Na2AsPS4 (P1)

This crystal was built from NaAsS2 (Cc) by replacing 50% of the As by P in an ordered pattern.

r2SCAN: meta-GGA DFT (our DFT code), gave the structure
HSE06: hybrid DFT (our DFT code), at the r2SCAN geometry
PBEsol: plane-wave DFT (VASP), relaxed for itself
PET-OMat-S: machine-learned potential, relaxed for itself

Computing times, on virtual CPUs of a shared AMD EPYC server
Method | k-points | One run
r2SCAN (our DFT code) | 5×5×5 | 1.8 min on 1 CPU
PBEsol (VASP) | 5×5×5 | not given
r2SCAN+D3(BJ) (our DFT code) | 5×5×5 | 65 s on 1 CPU
TASK (VASP) | 5×5×5 | not given
B1WC (VASP) | 3×3×3 | not given
HSE06 (our DFT code) | 3×3×3 | 58 s on 1 CPU
PET-OMat-S | n/a | under 1 s on 1 CPU
One run is the wall time to compute the 8-atom cell from scratch, at fixed geometry with those k-points, plus any analysis of its bands, orbitals and charges, which differs between methods.

The formation energy's elemental references include orthorhombic P and the S8 molecule.

The crystal is triclinic (P1). Its primitive cell in POSCAR format:
Na2AsPS4
1.0
6.3251 -2.9782 0.0301
6.2369 2.7825 -0.0099
-2.1489 -0.0035 5.1713
Na S P As
2 4 1 1
Direct
0.7718 0.2314 0.9974
0.2395 0.7602 0.4968
0.7673 0.2961 0.5242
0.2961 0.7553 0.018
0.916 0.5857 0.3116
0.5881 0.9139 0.7865
0.9073 0.5095 0.6532
0.4957 0.9295 0.1605

Na has 6 S at 2.82 to 3.02 Å; As has 3 S at 2.18 to 2.36 Å; P has 3 S at 2.06 to 2.19 Å.

At 0 K, r2SCAN finds no imaginary vibration at the zone centre.

Property | r2SCAN | HSE06 | PBEsol | PET-OMat-S
Band gap (eV) | 1.78 | 2.37 | 1.41 | n/a
Formation energy (eV/atom) | −0.741 | n/a | −0.612 | −0.621
Volume per atom (Å³) | 23.40 | n/a | 22.55 | 24.66
Mean static permittivity | 7.4 | n/a | 8.5 | n/a
Bulk modulus (GPa) | n/a | n/a | n/a | 16
Harmonic-mean electron mass (m_e) | 0.707 | n/a | 0.582 | n/a

In r2SCAN the gap is nearly direct; the conduction edge is mainly S p and As p.